Relaxed structures: Mg2CdO3

Films of Mg2CdO3 with (010) faces were cut to different thicknesses. Each has the bulk's composition, and bare surfaces. Indices refer to the conventional cell of the ordered crystal (Immm). The in-plane lattice was held at the bulk's, and all atoms relaxed.

The (010) surface of Mg2CdO3 (Immm), 4.5 Å film, relaxed in PBE (VASP):
12
Lattice="9.4837 0 0 0 3.118 0 0 0 15.2433" pbc="T T F"
Cd 4.742 1.559 6.336
O 0 0 6.53
O 2.98 0 6.496
O 6.504 0 6.496
Mg 1.513 1.559 6.642
Mg 7.971 1.559 6.642
Mg 3.229 0 8.601
Mg 6.255 0 8.601
O 1.762 1.559 8.747
O 4.742 1.559 8.713
O 7.722 1.559 8.747
Cd 0 0 8.907

The (010) surface of Mg2CdO3 (Immm), 6.7 Å film, relaxed in PBE (VASP):
18
Lattice="9.4837 0 0 0 3.118 0 0 0 17.4867" pbc="T T F"
Cd 4.742 1.559 6.38
O 0 0 6.472
O 2.994 0 6.532
O 6.49 0 6.532
Mg 1.566 1.559 6.627
Mg 7.917 1.559 6.627
Cd 0 0 8.743
Mg 3.215 0 8.743
Mg 6.269 0 8.743
O 1.779 1.559 8.743
O 4.742 1.559 8.743
O 7.705 1.559 8.743
Mg 1.566 1.559 10.86
Mg 7.917 1.559 10.86
O 0 0 11.014
O 2.994 0 10.955
O 6.49 0 10.955
Cd 4.742 1.559 11.107

The (010) surface of Mg2CdO3 (Immm), 9.0 Å film, relaxed in PBE (VASP):
24
Lattice="9.4837 0 0 0 3.118 0 0 0 19.73" pbc="T T F"
Cd 4.742 1.559 6.364
O 0 0 6.474
O 2.99 0 6.531
O 6.494 0 6.531
Mg 1.555 1.559 6.629
Mg 7.929 1.559 6.629
Mg 3.174 0 8.729
Mg 6.31 0 8.729
O 4.742 1.559 8.711
Cd 0 0 8.762
O 1.768 1.559 8.756
O 7.715 1.559 8.756
O 0 0 11.019
O 2.974 0 10.974
O 6.51 0 10.974
Mg 1.568 1.559 11.001
Cd 4.742 1.559 10.968
Mg 7.916 1.559 11.001
Mg 3.187 0 13.101
Mg 6.296 0 13.101
O 1.752 1.559 13.199
O 7.732 1.559 13.199
O 4.742 1.559 13.256
Cd 0 0 13.366
